Relaxed structures: Ge3Si3N8

In Ge3Si3N8, one N atom in 16 (site 4 of 8) was replaced by C or O. All runs used one cell of 28 atoms, in which the atoms and the lattice relaxed.

C substituting for N (site 4 of 8) in Ge3Si3N8 (Pm), 1 in 16, spin-polarized, relaxed in PBEsol (Quantum ESPRESSO):
28
Lattice="0 -6.02 0 7.8171 0 -0.0148 3.8958 3.01 6.8496" pbc="T T T"
N 5.381 -3.005 0.104
N 5.381 -0.005 0.104
Ge 5.332 -4.515 1.163
Ge 5.345 -1.505 1.175
Ge 2.224 -4.515 1.598
Ge 2.244 -1.505 1.674
N 1.322 -3.018 2.103
N 1.322 0.008 2.103
N 3.905 -4.515 2.326
N 6.782 -4.515 2.334
N 6.795 -1.505 2.332
N 3.934 -1.505 2.363
Si 7.576 -3.012 2.807
Si 7.576 0.002 2.807
Si 4.105 -1.505 4.082
Si 4.1 1.505 4.055
N 4.885 -3.012 4.535
N 7.877 -2.992 4.509
N 4.885 0.002 4.535
N 7.877 -0.018 4.509
N 10.31 -1.505 4.773
N 10.308 1.505 4.764
Si 9.471 -3.011 5.205
Si 9.471 0.001 5.205
Ge 6.401 -2.991 5.61
Ge 6.401 -0.019 5.61
N 6.375 -1.505 6.636
C 6.399 1.505 6.667

O substituting for N (site 4 of 8) in Ge3Si3N8 (Pm), 1 in 16, relaxed in PBEsol (Quantum ESPRESSO):
28
Lattice="0 -5.9875 0 7.8739 0 -0.004 3.9336 2.9938 6.8613" pbc="T T T"
N 5.427 -2.99 0.103
N 5.427 -0.004 0.103
Ge 5.371 -4.491 1.166
Ge 5.388 -1.497 1.177
Ge 2.253 -4.491 1.573
Ge 2.269 -1.497 1.793
N 1.321 -3.01 2.078
N 1.321 0.016 2.078
N 3.929 -4.491 2.322
N 6.825 -4.491 2.339
N 6.842 -1.497 2.339
N 3.983 -1.497 2.384
Si 7.633 -2.998 2.81
Si 7.633 0.004 2.81
Si 4.14 -1.497 4.11
Si 4.116 1.497 4.056
N 7.95 -2.973 4.511
N 7.95 -0.021 4.511
N 4.903 -3.004 4.563
N 4.903 0.01 4.563
N 10.38 -1.497 4.767
N 10.377 1.497 4.765
Si 9.542 -2.996 5.216
Si 9.542 0.002 5.216
Ge 6.455 -3.016 5.599
Ge 6.455 0.022 5.599
N 6.442 -1.497 6.62
O 6.528 1.497 6.83
